Relaxed structures: CH4N2S

Hydrostatic pressure was applied to CH4N2S. The atoms and the lattice relaxed at each pressure.

CH4N2S (Pnma), relaxed in HSE06+D3 (VASP):
{"group": "Pnma", "cell": {"a": 7.447, "b": 8.529, "c": 5.488}, "sites": [["C", "4c", 0.0862, 0.25, 0.8373], ["H", "8d", 0.0891, 0.0115, 0.7949], ["H", "8d", 0.1895, 0.1195, 0.5616], ["N", "8d", 0.1274, 0.1167, 0.7254], ["S", "4c", 0.0143, 0.75, 0.8838]]}

CH4N2S (Pnma), at 2 GPa, relaxed in HSE06+D3 (VASP):
{"group": "Pnma", "cell": {"a": 6.996, "b": 8.194, "c": 5.295}, "sites": [["C", "4c", 0.1044, 0.25, 0.8284], ["H", "8d", 0.0929, 0.0033, 0.7822], ["H", "8d", 0.1798, 0.1137, 0.5254], ["N", "8d", 0.1386, 0.111, 0.7083], ["S", "4c", 0.021, 0.25, 0.1294]]}

CH4N2S (Pnma), at 2 GPa, relaxed in rVV10 (our DFT code):
{"group": "Pnma", "cell": {"a": 7.001, "b": 8.211, "c": 5.274}, "sites": [["C", "4c", 0.1101, 0.25, 0.8281], ["H", "8d", 0.0938, 0.0019, 0.7799], ["H", "8d", 0.1805, 0.1125, 0.5187], ["N", "8d", 0.1455, 0.1095, 0.7069], ["S", "4c", 0.0257, 0.25, 0.1347]]}

CH4N2S (Pnma), at 2 GPa, relaxed in r2SCAN+D3(BJ) (our DFT code):
{"group": "Pnma", "cell": {"a": 6.924, "b": 8.13, "c": 5.287}, "sites": [["C", "4c", 0.1085, 0.25, 0.822], ["H", "8d", 0.0934, 0.0016, 0.7769], ["H", "8d", 0.1785, 0.1119, 0.516], ["N", "8d", 0.1421, 0.1093, 0.7014], ["S", "4c", 0.0285, 0.25, 0.1271]]}

CH4N2S (Pnma), at 2 GPa, relaxed in r2SCAN+D4 (our DFT code):
{"group": "Pnma", "cell": {"a": 6.959, "b": 8.147, "c": 5.286}, "sites": [["C", "4c", 0.1083, 0.25, 0.8234], ["H", "8d", 0.0935, 0.0021, 0.778], ["H", "8d", 0.1792, 0.1123, 0.5179], ["N", "8d", 0.1423, 0.1096, 0.7031], ["S", "4c", 0.0271, 0.25, 0.1279]]}

CH4N2S (Pnma), at 4 GPa, relaxed in HSE06+D3 (VASP):
{"group": "Pnma", "cell": {"a": 6.725, "b": 8.027, "c": 5.229}, "sites": [["C", "4c", 0.1104, 0.25, 0.8223], ["H", "8d", 0.0933, 0.501, 0.7763], ["H", "8d", 0.1793, 0.1107, 0.5127], ["N", "8d", 0.1427, 0.1081, 0.7], ["S", "4c", 0.0318, 0.25, 0.1299]]}

CH4N2S (Pnma), at 4 GPa, relaxed in rVV10 (our DFT code):
{"group": "Pnma", "cell": {"a": 6.688, "b": 8.062, "c": 5.252}, "sites": [["C", "4c", 0.1133, 0.25, 0.8207], ["H", "8d", 0.0923, 0.5021, 0.7746], ["H", "8d", 0.1769, 0.1093, 0.5075], ["N", "8d", 0.1457, 0.1068, 0.698], ["S", "4c", 0.0356, 0.25, 0.1321]]}

CH4N2S (Pnma), at 4 GPa, relaxed in r2SCAN+D3(BJ) (our DFT code):
{"group": "Pnma", "cell": {"a": 6.626, "b": 7.97, "c": 5.258}, "sites": [["C", "4c", 0.1118, 0.25, 0.8135], ["H", "8d", 0.0923, 0.5028, 0.7706], ["H", "8d", 0.1753, 0.1083, 0.5036], ["N", "8d", 0.1422, 0.1064, 0.6915], ["S", "4c", 0.039, 0.25, 0.1239]]}

CH4N2S (Pnma), at 4 GPa, relaxed in r2SCAN+D4 (our DFT code):
{"group": "Pnma", "cell": {"a": 6.656, "b": 7.976, "c": 5.257}, "sites": [["C", "4c", 0.1118, 0.25, 0.8142], ["H", "8d", 0.0925, 0.5026, 0.7711], ["H", "8d", 0.1758, 0.1085, 0.5045], ["N", "8d", 0.1425, 0.1065, 0.6923], ["S", "4c", 0.0383, 0.25, 0.1243]]}

CH4N2S (Pnma), at 6 GPa, relaxed in HSE06+D3 (VASP):
{"group": "Pnma", "cell": {"a": 6.525, "b": 7.881, "c": 5.196}, "sites": [["C", "4c", 0.1142, 0.25, 0.8147], ["H", "8d", 0.0932, 0.505, 0.7705], ["H", "8d", 0.1777, 0.1074, 0.5017], ["N", "8d", 0.144, 0.1054, 0.6914], ["S", "4c", 0.0412, 0.25, 0.1267]]}

CH4N2S (Pnma), at 6 GPa, relaxed in rVV10 (our DFT code):
{"group": "Pnma", "cell": {"a": 6.497, "b": 7.94, "c": 5.225}, "sites": [["C", "4c", 0.1159, 0.25, 0.8145], ["H", "8d", 0.0917, 0.5054, 0.7705], ["H", "8d", 0.1753, 0.1065, 0.4988], ["N", "8d", 0.1463, 0.1045, 0.6909], ["S", "4c", 0.0431, 0.25, 0.1294]]}

CH4N2S (Pnma), at 6 GPa, relaxed in r2SCAN+D3(BJ) (our DFT code):
{"group": "Pnma", "cell": {"a": 6.435, "b": 7.856, "c": 5.225}, "sites": [["C", "4c", 0.114, 0.25, 0.8084], ["H", "8d", 0.0914, 0.506, 0.7671], ["H", "8d", 0.1739, 0.1057, 0.4957], ["N", "8d", 0.1425, 0.1043, 0.6854], ["S", "4c", 0.0454, 0.25, 0.1222]]}

CH4N2S (Pnma), at 6 GPa, relaxed in r2SCAN+D4 (our DFT code):
{"group": "Pnma", "cell": {"a": 6.453, "b": 7.859, "c": 5.227}, "sites": [["C", "4c", 0.1141, 0.25, 0.8087], ["H", "8d", 0.0915, 0.5059, 0.7673], ["H", "8d", 0.1741, 0.1058, 0.4963], ["N", "8d", 0.1427, 0.1043, 0.6858], ["S", "4c", 0.0453, 0.25, 0.1223]]}

CH4N2S (Pnma), at 8 GPa, relaxed in HSE06+D3 (VASP):
{"group": "Pnma", "cell": {"a": 6.355, "b": 7.797, "c": 5.164}, "sites": [["C", "4c", 0.1159, 0.25, 0.8107], ["H", "8d", 0.0922, 0.5073, 0.768], ["H", "8d", 0.1763, 0.1054, 0.495], ["N", "8d", 0.1442, 0.1038, 0.6865], ["S", "4c", 0.0462, 0.25, 0.1256]]}

CH4N2S (Pnma), at 8 GPa, relaxed in rVV10 (our DFT code):
{"group": "Pnma", "cell": {"a": 6.341, "b": 7.849, "c": 5.201}, "sites": [["C", "4c", 0.1181, 0.25, 0.8101], ["H", "8d", 0.0905, 0.5078, 0.7673], ["H", "8d", 0.1741, 0.1043, 0.4926], ["N", "8d", 0.147, 0.1028, 0.686], ["S", "4c", 0.0487, 0.25, 0.1275]]}

CH4N2S (Pnma), at 8 GPa, relaxed in r2SCAN+D3(BJ) (our DFT code):
{"group": "Pnma", "cell": {"a": 6.278, "b": 7.768, "c": 5.198}, "sites": [["C", "4c", 0.1163, 0.25, 0.8049], ["H", "8d", 0.0905, 0.5084, 0.7647], ["H", "8d", 0.1732, 0.1037, 0.4903], ["N", "8d", 0.1435, 0.1026, 0.6814], ["S", "4c", 0.051, 0.25, 0.1212]]}

CH4N2S (Pnma), at 8 GPa, relaxed in r2SCAN+D4 (our DFT code):
{"group": "Pnma", "cell": {"a": 6.297, "b": 7.772, "c": 5.198}, "sites": [["C", "4c", 0.1161, 0.25, 0.8051], ["H", "8d", 0.0906, 0.5083, 0.7649], ["H", "8d", 0.1732, 0.1038, 0.4906], ["N", "8d", 0.1434, 0.1026, 0.6816], ["S", "4c", 0.0505, 0.25, 0.1213]]}
